Relaxed structures: TaPtSe4

In TaPtSe4 at 1 GPa, every Ta atom was replaced by V or Nb. Each began in the structure of TaPtSe4, and the atoms and the lattice relaxed at 1 GPa within its symmetry.

TaPtSe4 (P2/m), at 1 GPa, relaxed in optB88-vdW (SIESTA):
{"group": "P2/m", "cell": {"a": 5.893, "b": 3.68, "c": 6.323, "beta": 90.27}, "sites": [["Pt", "1f", 0, 0.5, 0.5], ["Se", "2m", 0.2528, 0, 0.6677], ["Se", "2n", 0.2629, 0.5, 0.1699], ["Ta", "1a", 0, 0, 0]]}

VPtSe4 (P2/m), at 1 GPa, spin-polarized, relaxed in PBE+D3(BJ) (VASP):
{"group": "P2/m", "cell": {"a": 5.294, "b": 3.558, "c": 6.271, "beta": 90.22}, "sites": [["Pt", "1f", 0, 0.5, 0.5], ["Se", "2m", 0.2644, 0, 0.3294], ["Se", "2n", 0.2713, 0.5, 0.8357], ["V", "1a", 0, 0, 0]]}

VPtSe4 (P2/m), at 1 GPa, spin-polarized, relaxed in r2SCAN+rVV10 (VASP):
{"group": "P2/m", "cell": {"a": 5.473, "b": 3.588, "c": 6.294, "beta": 90.09}, "sites": [["Pt", "1f", 0, 0.5, 0.5], ["Se", "2m", 0.2537, 0, 0.3336], ["Se", "2n", 0.2602, 0.5, 0.8334], ["V", "1a", 0, 0, 0]]}

VPtSe4 (P2/m), at 1 GPa, spin-polarized, relaxed in optB88-vdW (SIESTA):
{"group": "P2/m", "cell": {"a": 5.623, "b": 3.618, "c": 6.336, "beta": 90.1}, "sites": [["Pt", "1f", 0, 0.5, 0.5], ["Se", "2m", 0.2572, 0, 0.3301], ["Se", "2n", 0.2608, 0.5, 0.8361], ["V", "1a", 0, 0, 0]]}

NbPtSe4 (P2/m), at 1 GPa, relaxed in PBE+D3(BJ) (VASP):
{"group": "P2/m", "cell": {"a": 5.565, "b": 3.613, "c": 6.234, "beta": 90.75}, "sites": [["Nb", "1a", 0, 0, 0], ["Pt", "1f", 0, 0.5, 0.5], ["Se", "2m", 0.262, 0, 0.6646], ["Se", "2n", 0.2787, 0.5, 0.174]]}

NbPtSe4 (P2/m), at 1 GPa, relaxed in r2SCAN+rVV10 (VASP):
{"group": "P2/m", "cell": {"a": 5.818, "b": 3.636, "c": 6.261, "beta": 90.61}, "sites": [["Nb", "1a", 0, 0, 0], ["Pt", "1f", 0, 0.5, 0.5], ["Se", "2m", 0.2485, 0, 0.6629], ["Se", "2n", 0.2628, 0.5, 0.176]]}

NbPtSe4 (P2/m), at 1 GPa, relaxed in optB88-vdW (SIESTA):
{"group": "P2/m", "cell": {"a": 5.87, "b": 3.679, "c": 6.339, "beta": 90.5}, "sites": [["Nb", "1a", 0, 0, 0], ["Pt", "1f", 0, 0.5, 0.5], ["Se", "2m", 0.2537, 0, 0.6664], ["Se", "2n", 0.2652, 0.5, 0.173]]}
